Relaxed structures: GeO2

In GeO2, one Ge atom in 8 was replaced by Ti, W or Ir. All runs used one cell of 24 atoms, in which the atoms and the lattice relaxed.

GeO2 (P41212), relaxed in r2SCAN (VASP):
{"group": "P4_12_12", "cell": {"a": 4.991, "c": 7.136}, "sites": [["Ge", "4a", 0.1745, 0.1745, 0], ["O", "8b", 0.1667, 0.774, 0.457]]}

Ti substituting for Ge in GeO2 (P41212), 1 in 8, relaxed in r2SCAN (VASP):
{"group": "C2", "cell": {"a": 15.944, "b": 7.169, "c": 7.18, "beta": 116.25}, "sites": [["Ge", "2b", 0, 0.3244, 0.5], ["Ge", "4c", 0.1251, 0.4909, 0.9415], ["Ge", "4c", 0.1289, 0.0079, 0.4627], ["Ge", "4c", 0.2498, 0.1763, 0.2506], ["O", "4c", 0.0202, 0.4646, 0.7148], ["O", "4c", 0.03, 0.9701, 0.2296], ["O", "4c", 0.1024, 0.6861, 0.0567], ["O", "4c", 0.1043, 0.1988, 0.5818], ["O", "4c", 0.1458, 0.2972, 0.1046], ["O", "4c", 0.1507, 0.8158, 0.628], ["O", "4c", 0.2264, 0.5211, 0.9078], ["O", "4c", 0.2313, 0.0455, 0.4351], ["Ti", "2a", 0, 0.827, 0]]}

Ti substituting for Ge in GeO2 (P41212), 1 in 8, relaxed in PBEsol (VASP):
{"group": "C2", "cell": {"a": 16.079, "b": 7.201, "c": 7.207, "beta": 116.1}, "sites": [["Ge", "2b", 0, 0.3204, 0.5], ["Ge", "4c", 0.1251, 0.4904, 0.9374], ["Ge", "4c", 0.1293, 0.0084, 0.46], ["Ge", "4c", 0.2499, 0.18, 0.2508], ["O", "4c", 0.0204, 0.4614, 0.7139], ["O", "4c", 0.0317, 0.9678, 0.228], ["O", "4c", 0.1007, 0.6847, 0.0501], ["O", "4c", 0.1041, 0.1971, 0.5806], ["O", "4c", 0.1463, 0.2986, 0.1029], ["O", "4c", 0.151, 0.8179, 0.627], ["O", "4c", 0.226, 0.5224, 0.9049], ["O", "4c", 0.2314, 0.0491, 0.4351], ["Ti", "2a", 0, 0.8242, 0]]}

W substituting for Ge in GeO2 (P41212), 1 in 8, spin-polarized, relaxed in r2SCAN (VASP):
{"group": "C2", "cell": {"a": 16.317, "b": 6.921, "c": 7.152, "beta": 115.24}, "sites": [["Ge", "2b", 0, 0.3393, 0.5], ["Ge", "4c", 0.1281, 0.4911, 0.942], ["Ge", "4c", 0.1305, 0.0093, 0.471], ["Ge", "4c", 0.2463, 0.1718, 0.2444], ["O", "4c", 0.0238, 0.4832, 0.72], ["O", "4c", 0.0311, 0.9539, 0.2533], ["O", "4c", 0.1021, 0.2133, 0.5762], ["O", "4c", 0.1145, 0.6912, 0.0766], ["O", "4c", 0.1423, 0.2833, 0.0937], ["O", "4c", 0.1584, 0.8217, 0.6521], ["O", "4c", 0.2275, 0.5065, 0.9069], ["O", "4c", 0.2298, 0.0464, 0.4377], ["W", "2a", 0, 0.8171, 0]]}

W substituting for Ge in GeO2 (P41212), 1 in 8, spin-polarized, relaxed in PBEsol (VASP):
{"group": "C2", "cell": {"a": 16.481, "b": 6.876, "c": 7.287, "beta": 115.57}, "sites": [["Ge", "2b", 0, 0.3384, 0.5], ["Ge", "4c", 0.1288, 0.493, 0.935], ["Ge", "4c", 0.1305, 0.0061, 0.469], ["Ge", "4c", 0.2452, 0.1729, 0.2435], ["O", "4c", 0.0237, 0.4819, 0.7186], ["O", "4c", 0.0306, 0.9435, 0.2501], ["O", "4c", 0.1018, 0.2105, 0.5736], ["O", "4c", 0.1116, 0.7058, 0.0559], ["O", "4c", 0.1425, 0.2927, 0.0974], ["O", "4c", 0.1567, 0.8154, 0.6463], ["O", "4c", 0.2278, 0.0411, 0.431], ["O", "4c", 0.2299, 0.5082, 0.9108], ["W", "2a", 0, 0.8192, 0]]}

Ir substituting for Ge in GeO2 (P41212), 1 in 8, spin-polarized, relaxed in r2SCAN (VASP):
{"group": "C2", "cell": {"a": 16.416, "b": 7.798, "c": 6.38, "beta": 112.5}, "sites": [["Ge", "2b", 0, 0.3015, 0.5], ["Ge", "4c", 0.1235, 0.4822, 0.9701], ["Ge", "4c", 0.1395, 0.0169, 0.448], ["Ge", "4c", 0.236, 0.6972, 0.7311], ["Ir", "2a", 0, 0.8042, 0], ["O", "4c", 0.0271, 0.4349, 0.7363], ["O", "4c", 0.0789, 0.9802, 0.1597], ["O", "4c", 0.0908, 0.6389, 0.1195], ["O", "4c", 0.095, 0.1801, 0.5567], ["O", "4c", 0.1458, 0.8351, 0.6153], ["O", "4c", 0.1624, 0.2999, 0.1357], ["O", "4c", 0.214, 0.557, 0.9153], ["O", "4c", 0.2468, 0.0747, 0.4797]]}

Ir substituting for Ge in GeO2 (P41212), 1 in 8, spin-polarized, relaxed in PBEsol (VASP) (doubtful):
{"group": "C2", "cell": {"a": 16.598, "b": 7.512, "c": 6.568, "beta": 113.19}, "sites": [["Ge", "2b", 0, 0.6926, 0.5], ["Ge", "4c", 0.1268, 0.5158, 0.2948], ["Ge", "4c", 0.1349, 0.9876, 0.8239], ["Ge", "4c", 0.2397, 0.3086, 0.7494], ["Ir", "2a", 0, 0.2073, 0], ["O", "4c", 0.0268, 0.5516, 0.3215], ["O", "4c", 0.0661, 0.0083, 0.9673], ["O", "4c", 0.0962, 0.8154, 0.6279], ["O", "4c", 0.1016, 0.3451, 0.0874], ["O", "4c", 0.1458, 0.1752, 0.6754], ["O", "4c", 0.1593, 0.7018, 0.1878], ["O", "4c", 0.2194, 0.4574, 0.5291], ["O", "4c", 0.2421, 0.9331, 0.0095]]}
